Relaxed structures: LaAlO3

In LaAlO3, a fraction x of the La atoms was replaced by Lu. Every composition used one cell of 20 atoms with 4 of these sites, and the atoms and the lattice relaxed.

LaAlO3 (Pm-3m), relaxed in HSE06:
{"group": "Pm-3m", "cell": {"a": 3.776}, "sites": [["Al", "1b", 0.5, 0.5, 0.5], ["La", "1a", 0, 0, 0], ["O", "3c", 0, 0.5, 0.5]]}

La3LuAl4O12 (Im-3m), unstable to distortion according to a learned potential, relaxed in PBEsol:
{"group": "Im-3m", "cell": {"a": 7.485}, "sites": [["Al", "8c", 0.25, 0.25, 0.25], ["La", "6b", 0, 0, 0.5], ["Lu", "2a", 0, 0, 0], ["O", "24h", 0, 0.2472, 0.2472]]}

La3LuAl4O12 (Im-3m), unstable to distortion according to a learned potential, relaxed in r2SCAN:
{"group": "Im-3m", "cell": {"a": 7.51}, "sites": [["Al", "8c", 0.25, 0.25, 0.25], ["La", "6b", 0, 0, 0.5], ["Lu", "2a", 0, 0, 0], ["O", "24h", 0, 0.2471, 0.2471]]}

LaLuAl2O6 (P4/mmm), relaxed in HSE06:
{"group": "P4/mmm", "cell": {"a": 5.262, "c": 3.707}, "sites": [["Al", "2e", 0, 0.5, 0.5], ["La", "1c", 0.5, 0.5, 0], ["Lu", "1a", 0, 0, 0], ["O", "2f", 0, 0.5, 0], ["O", "4k", 0.2444, 0.2444, 0.5]]}

LaLuAl2O6 (P4/mmm), relaxed in PBEsol:
{"group": "P4/mmm", "cell": {"a": 5.258, "c": 3.703}, "sites": [["Al", "2e", 0, 0.5, 0.5], ["La", "1c", 0.5, 0.5, 0], ["Lu", "1a", 0, 0, 0], ["O", "2f", 0, 0.5, 0], ["O", "4k", 0.244, 0.244, 0.5]]}

LaLuAl2O6 (P4/mmm), relaxed in r2SCAN:
{"group": "P4/mmm", "cell": {"a": 5.272, "c": 3.711}, "sites": [["Al", "2e", 0, 0.5, 0.5], ["La", "1c", 0.5, 0.5, 0], ["Lu", "1a", 0, 0, 0], ["O", "2f", 0, 0.5, 0], ["O", "4k", 0.2438, 0.2438, 0.5]]}

LaLu3Al4O12 (Im-3m), unstable to distortion according to a learned potential, relaxed in PBEsol:
{"group": "Im-3m", "cell": {"a": 7.367}, "sites": [["Al", "8c", 0.25, 0.25, 0.25], ["La", "2a", 0, 0, 0], ["Lu", "6b", 0, 0, 0.5], ["O", "24h", 0, 0.2531, 0.2531]]}

LaLu3Al4O12 (Im-3m), unstable to distortion according to a learned potential, relaxed in r2SCAN:
{"group": "Im-3m", "cell": {"a": 7.377}, "sites": [["Al", "8c", 0.25, 0.25, 0.25], ["La", "2a", 0, 0, 0], ["Lu", "6b", 0, 0, 0.5], ["O", "24h", 0, 0.2532, 0.2532]]}

LuAlO3 (Pm-3m), relaxed in HSE06:
{"group": "Pm-3m", "cell": {"a": 3.655}, "sites": [["Al", "1b", 0.5, 0.5, 0.5], ["Lu", "1a", 0, 0, 0], ["O", "3c", 0, 0.5, 0.5]]}

LuAlO3 (Pm-3m), relaxed in PBEsol:
{"group": "Pm-3m", "cell": {"a": 3.653}, "sites": [["Al", "1b", 0.5, 0.5, 0.5], ["Lu", "1a", 0, 0, 0], ["O", "3c", 0, 0.5, 0.5]]}

LuAlO3 (Pm-3m), relaxed in r2SCAN:
{"group": "Pm-3m", "cell": {"a": 3.655}, "sites": [["Al", "1b", 0.5, 0.5, 0.5], ["Lu", "1a", 0, 0, 0], ["O", "3c", 0, 0.5, 0.5]]}
